Relaxed structures: Mo2VReS8

In Mo2VReS8, every Mo atom was replaced by Ti, Nb or Sn. Each began in the structure of Mo2VReS8, and the atoms and the lattice relaxed within its symmetry.

Mo2VReS8 (Imm2), relaxed in rVV10:
{"group": "Imm2", "cell": {"a": 3.187, "b": 24.748, "c": 5.529}, "sites": [["Mo", "4d", 0, 0.25, 0.3332], ["Re", "2b", 0, 0.5, 0.665], ["S", "4d", 0, 0.0619, 0.3383], ["S", "4d", 0, 0.186, 0.6663], ["S", "4d", 0, 0.3141, 0.6665], ["S", "4d", 0, 0.4383, 0.3297], ["V", "2a", 0, 0, 0.6669]]}

Mo2VReS8 (Imm2), relaxed in HSE06+D3(BJ):
{"group": "Imm2", "cell": {"a": 3.081, "b": 23.701, "c": 5.348}, "sites": [["Mo", "4d", 0, 0.25, 0.6668], ["Re", "2b", 0, 0.5, 0.334], ["S", "4d", 0, 0.0636, 0.6604], ["S", "4d", 0, 0.1842, 0.3337], ["S", "4d", 0, 0.3158, 0.3335], ["S", "4d", 0, 0.4368, 0.6714], ["V", "2a", 0, 0, 0.3344]]}

Ti2VReS8 (Imm2), relaxed in r2SCAN+D3(BJ):
{"group": "Imm2", "cell": {"a": 3.211, "b": 24.226, "c": 5.581}, "sites": [["Re", "2b", 0, 0.5, 0.3349], ["S", "4d", 0, 0.0613, 0.6629], ["S", "4d", 0, 0.1873, 0.3335], ["S", "4d", 0, 0.3129, 0.3338], ["S", "4d", 0, 0.4389, 0.6694], ["Ti", "4d", 0, 0.2497, 0.6663], ["V", "2a", 0, 0, 0.3331]]}

Ti2VReS8 (Imm2), relaxed in HSE06+D3(BJ):
{"group": "Imm2", "cell": {"a": 3.157, "b": 23.449, "c": 5.489}, "sites": [["Re", "2b", 0, 0.5, 0.3343], ["S", "4d", 0, 0.0632, 0.6614], ["S", "4d", 0, 0.1856, 0.3332], ["S", "4d", 0, 0.3148, 0.334], ["S", "4d", 0, 0.4372, 0.6709], ["Ti", "4d", 0, 0.2495, 0.6661], ["V", "2a", 0, 0, 0.3344]]}

Nb2VReS8 (Imm2), relaxed in r2SCAN+D3(BJ):
{"group": "Imm2", "cell": {"a": 3.222, "b": 24.317, "c": 5.601}, "sites": [["Nb", "4d", 0, 0.25, 0.6676], ["Re", "2b", 0, 0.5, 0.3341], ["S", "4d", 0, 0.0609, 0.6622], ["S", "4d", 0, 0.1848, 0.3343], ["S", "4d", 0, 0.3152, 0.3344], ["S", "4d", 0, 0.4393, 0.6684], ["V", "2a", 0, 0, 0.3322]]}

Nb2VReS8 (Imm2), relaxed in HSE06+D3(BJ):
{"group": "Imm2", "cell": {"a": 3.162, "b": 23.486, "c": 5.499}, "sites": [["Nb", "4d", 0, 0.2499, 0.6676], ["Re", "2b", 0, 0.5, 0.3333], ["S", "4d", 0, 0.063, 0.6604], ["S", "4d", 0, 0.1825, 0.3343], ["S", "4d", 0, 0.3176, 0.3345], ["S", "4d", 0, 0.4374, 0.6699], ["V", "2a", 0, 0, 0.3333]]}

Sn2VReS8 (Imm2), relaxed in r2SCAN+D3(BJ):
{"group": "Imm2", "cell": {"a": 3.355, "b": 24.238, "c": 5.827}, "sites": [["Re", "2b", 0, 0.5, 0.3347], ["S", "4d", 0, 0.0596, 0.6643], ["S", "4d", 0, 0.1827, 0.3347], ["S", "4d", 0, 0.3171, 0.3332], ["S", "4d", 0, 0.4403, 0.6671], ["Sn", "4d", 0, 0.2502, 0.667], ["V", "2a", 0, 0, 0.3329]]}

Sn2VReS8 (Imm2), relaxed in HSE06+D3(BJ):
{"group": "Imm2", "cell": {"a": 3.301, "b": 23.442, "c": 5.739}, "sites": [["Re", "2b", 0, 0.5, 0.3337], ["S", "4d", 0, 0.0615, 0.6621], ["S", "4d", 0, 0.1808, 0.3347], ["S", "4d", 0, 0.3191, 0.3333], ["S", "4d", 0, 0.4387, 0.6689], ["Sn", "4d", 0, 0.2502, 0.6669], ["V", "2a", 0, 0, 0.3345]]}
